Tetragonal Rb2BaIrO4 from first principles

This crystal was modelled from K2BaIrO4 (I-4m2) by replacing K by Rb.

How was it computed?
HSE06: hybrid DFT (VASP), gave the structure
r2SCAN: meta-GGA DFT (VASP), relaxed for itself

Computing times, on virtual CPUs of a shared Intel Xeon server
Method | k-points | One run
HSE06 (VASP) | 2×2×2 | 21 min on 16 CPUs
r2SCAN (VASP) | 4×4×4 | 5.2 min on 8 CPUs
One run is the wall time to compute the 16-atom cell from scratch, at fixed geometry with those k-points, plus any analysis of its bands, orbitals and charges, which differs between methods. Semilocal runs correct the energies, forces and stresses of HSE06 (VASP) for a coarse k-mesh, and a single run's time leaves them out.

To within 0.02 Å, the relaxed crystal has the higher symmetry I-4m2. A machine-learned potential finds that this structure, once disturbed, distorts and gains at least 7 meV per atom. In a test of crystals so near a higher symmetry, about one in twenty had stopped over 1 meV per atom short of its minimum. Spin-orbit coupling is left out of the properties listed below, though the crystal holds Ir. The HSE06 k-mesh is coarse, which can put its gap about 0.1 eV off. Bulk Rb2BaIrO4 was computed with one antiparallel order, which can lower its symmetry. At its relaxed geometry under PBEsol, the parallel order ends about 25 meV per magnetic atom higher, and no other order was tried.

Where are the atoms?
{"space_group": "P-4m2 (No. 115)", "abc_angstrom": [6.493, 6.493, 7.231], "angles": [90, 90, 90], "sites": [["O", "4h", 0.2074, 0.2074, 0], ["Rb", "2g", 0, 0.5, 0.25], ["Rb", "1b", 0.5, 0.5, 0], ["Ba", "2g", 0.5, 0, 0.2501], ["Ir", "1a", 0, 0, 0], ["O", "4i", 0.2926, 0.2926, 0.5], ["Rb", "1d", 0, 0, 0.5], ["Ir", "1c", 0.5, 0.5, 0.5]]}

What does the calculation predict?
Property | Method and value
Band gap (eV) | HSE06 gives 2.35, r2SCAN gives 1.05
Formation energy (eV/atom) | HSE06 gives −1.537, r2SCAN gives −1.723
Volume per atom (Å³) | HSE06 gives 19.05, r2SCAN gives 18.90
Harmonic-mean electron mass (m_e) | r2SCAN gives 2.284

In HSE06 the valence edge is mainly Ir d and O p; the conduction edge is mainly Ir d and O p. PBEsol in the program VASP disagrees on the band gap, giving 0.34 eV. optPBE-vdW typically makes a semiconductor's gap 1.0 eV too narrow. OptPBE-vdW in the program VASP disagrees on the band gap, giving 0.39 eV.

What is known of its stability?
At 0 K, the machine-learned potential SevenNet-0 finds it unstable against strain.